Relaxed structures: Sc4InN5

In Sc4InN5, one N atom in 15 (next to 1 In and 5 Sc) was replaced by C or O. All runs used one cell of 30 atoms, in which the atoms and the lattice relaxed.

C substituting for N (next to 1 In and 5 Sc) in Sc4InN5 (C2/m), 1 in 15, relaxed in PBE (VASP):
30
Lattice="5.3433 -4.8639 -0.0089 5.3433 4.8639 -0.0089 -3.8975 0 6.8915" pbc="T T T"
N 3.81 -1.621 0.723
N 9.138 0.016 0.749
N 3.795 1.605 0.758
Sc 7.777 -1.621 1.378
Sc 2.424 -0.003 1.37
Sc 7.767 1.624 1.361
N 0.972 -1.621 2.108
N 6.326 0.007 2.103
N 0.982 1.614 2.112
Sc 4.853 -1.621 2.734
Sc 4.852 1.621 2.749
Sc -0.491 0 2.758
N 3.388 -3.241 3.442
N 3.388 -0.002 3.442
N 3.404 3.243 3.436
Sc 1.942 -1.621 4.118
Sc 7.293 0.019 4.099
Sc 1.95 1.602 4.108
C 5.815 -1.621 4.768
N 0.467 -0.01 4.765
N 5.81 1.631 4.756
Sc -0.982 -1.621 5.494
Sc 4.355 0.009 5.507
Sc -0.988 1.613 5.516
N 2.975 -1.621 6.159
N -2.342 0.006 6.163
N 3.002 1.615 6.154
In 1.419 3.243 6.849
In 1.446 -3.247 6.881
In 1.446 0.004 6.881

O substituting for N (next to 1 In and 5 Sc) in Sc4InN5 (C2/m), 1 in 15, relaxed in PBE (VASP):
30
Lattice="5.325 -4.8346 0.0162 5.325 4.8346 0.0162 -3.8518 0 6.8758" pbc="T T T"
In 5.364 3.223 0.107
N 3.816 -1.612 0.746
N 9.148 -0.01 0.716
N 3.823 1.622 0.699
Sc 7.748 -1.612 1.417
Sc 2.426 0.003 1.409
Sc 7.751 1.608 1.425
N 1.014 -1.612 2.133
N 6.328 -0.005 2.15
N 1.003 1.617 2.134
Sc 4.826 -1.612 2.739
Sc -0.471 0.004 2.778
Sc 4.854 1.607 2.795
N 3.401 -3.226 3.458
N 3.401 0.003 3.458
N 3.389 3.223 3.457
Sc 1.953 -1.612 4.132
Sc 7.297 0.023 4.12
Sc 1.972 1.588 4.104
O 5.778 -1.612 4.759
N 0.466 0.01 4.77
N 5.791 1.601 4.786
Sc -0.952 -1.612 5.478
Sc 4.351 0.03 5.525
Sc -0.974 1.581 5.508
N -2.359 -0.008 6.149
N 2.997 -1.612 6.166
N 2.966 1.619 6.166
In 1.47 -3.221 6.888
In 1.47 -0.002 6.888
